Relaxed structures: CrNb2CN2

Biaxial strain was applied to CrNb2CN2 in the (001) plane. Positive strain is tensile. Indices refer to the conventional cell of the ordered crystal (Immm). The atoms and the rest of the lattice relaxed, so that the only stress is the imposed one.

CrNb2CN2 (Immm), +1.2% biaxial strain in the (001) plane, spin-polarized, relaxed in PBEsol (Quantum ESPRESSO):
{"group": "Immm", "cell": {"a": 3.101, "b": 4.334, "c": 9.108}, "sites": [["C", "2c", 0, 0, 0.5], ["Cr", "2b", 0, 0.5, 0.5], ["N", "4i", 0, 0, 0.156], ["Nb", "4j", 0, 0.5, 0.1617]]}

CrNb2CN2 (Immm), +2.4% biaxial strain in the (001) plane, spin-polarized, relaxed in PBEsol (Quantum ESPRESSO):
{"group": "Immm", "cell": {"a": 3.137, "b": 4.385, "c": 9.028}, "sites": [["C", "2c", 0, 0, 0.5], ["Cr", "2b", 0, 0.5, 0.5], ["N", "4i", 0, 0, 0.1558], ["Nb", "4j", 0, 0.5, 0.1623]]}

CrNb2CN2 (Immm), +3.6% biaxial strain in the (001) plane, spin-polarized, relaxed in PBEsol (Quantum ESPRESSO):
{"group": "Immm", "cell": {"a": 3.174, "b": 4.437, "c": 8.953}, "sites": [["C", "2c", 0, 0, 0.5], ["Cr", "2b", 0, 0.5, 0.5], ["N", "4i", 0, 0, 0.1558], ["Nb", "4j", 0, 0.5, 0.1629]]}

CrNb2CN2 (Immm), +3.6% biaxial strain in the (001) plane, other dimensions held, spin-polarized, relaxed in PBEsol (Quantum ESPRESSO):
{"group": "Immm", "cell": {"a": 3.174, "b": 4.437, "c": 9.194}, "sites": [["C", "2c", 0, 0, 0.5], ["Cr", "2b", 0, 0.5, 0.5], ["N", "4i", 0, 0, 0.1571], ["Nb", "4j", 0, 0.5, 0.1599]]}
